Relaxed structures: WTiC2

In WTiC2, every W atom was replaced by V, Nb, Mo or Ta. Each began in the structure of WTiC2, and the atoms and the lattice relaxed within its symmetry.

WTiC2 (R-3m), relaxed in LAK (VASP):
{"group": "R-3m", "cell": {"a": 3.076, "c": 15.183}, "sites": [["C", "6c", 0, 0, 0.2499], ["Ti", "3b", 0, 0, 0.5], ["W", "3a", 0, 0, 0]]}

NbTiC2 (R-3m), relaxed in LAK (VASP):
{"group": "R-3m", "cell": {"a": 3.152, "c": 15.41}, "sites": [["C", "6c", 0, 0, 0.2476], ["Nb", "3a", 0, 0, 0], ["Ti", "3b", 0, 0, 0.5]]}

NbTiC2 (R-3m), relaxed in LDA (SIESTA):
{"group": "R-3m", "cell": {"a": 3.084, "c": 15.074}, "sites": [["C", "6c", 0, 0, 0.2477], ["Nb", "3a", 0, 0, 0], ["Ti", "3b", 0, 0, 0.5]]}

MoTiC2 (R-3m), relaxed in PBE (VASP):
{"group": "R-3m", "cell": {"a": 3.06, "c": 15.138}, "sites": [["C", "6c", 0, 0, 0.2489], ["Mo", "3a", 0, 0, 0], ["Ti", "3b", 0, 0, 0.5]]}

MoTiC2 (R-3m), relaxed in LAK (VASP):
{"group": "R-3m", "cell": {"a": 3.078, "c": 15.234}, "sites": [["C", "6c", 0, 0, 0.249], ["Mo", "3a", 0, 0, 0], ["Ti", "3b", 0, 0, 0.5]]}

MoTiC2 (R-3m), relaxed in LDA (SIESTA):
{"group": "R-3m", "cell": {"a": 3.021, "c": 14.944}, "sites": [["C", "6c", 0, 0, 0.2486], ["Mo", "3a", 0, 0, 0], ["Ti", "3b", 0, 0, 0.5]]}

TaTiC2 (R-3m), relaxed in LAK (VASP):
{"group": "R-3m", "cell": {"a": 3.137, "c": 15.321}, "sites": [["C", "6c", 0, 0, 0.2492], ["Ta", "3a", 0, 0, 0], ["Ti", "3b", 0, 0, 0.5]]}

TaTiC2 (R-3m), held on the lattice of WTiC2, relaxed in PBE (VASP):
{"group": "R-3m", "cell": {"a": 3.069, "c": 15.124}, "sites": [["C", "6c", 0, 0, 0.2482], ["Ta", "3a", 0, 0, 0], ["Ti", "3b", 0, 0, 0.5]]}

TaTiC2 (R-3m), held on the lattice of WTiC2, relaxed in LAK (VASP):
{"group": "R-3m", "cell": {"a": 3.075, "c": 15.187}, "sites": [["C", "6c", 0, 0, 0.2486], ["Ta", "3a", 0, 0, 0], ["Ti", "3b", 0, 0, 0.5]]}

TaTiC2 (R-3m), held on the lattice of WTiC2, relaxed in LDA (SIESTA):
{"group": "R-3m", "cell": {"a": 3.029, "c": 14.93}, "sites": [["C", "6c", 0, 0, 0.2481], ["Ta", "3a", 0, 0, 0], ["Ti", "3b", 0, 0, 0.5]]}
